Relaxed structures: YScN2

In YScN2, every Sc atom was replaced by Al, Ga or In. Each began in the structure of YScN2, and the atoms and the lattice relaxed within its symmetry.

YGaN2 (I41/amd), held on the lattice of YScN2, relaxed in PBE (Quantum ESPRESSO):
{"group": "I4_1/amd", "origin": 2, "cell": {"a": 4.738, "c": 9.384}, "sites": [["Ga", "4b", 0, 0.25, 0.375], ["N", "8e", 0, 0.25, 0.1415], ["Y", "4a", 0, 0.25, 0.875]]}
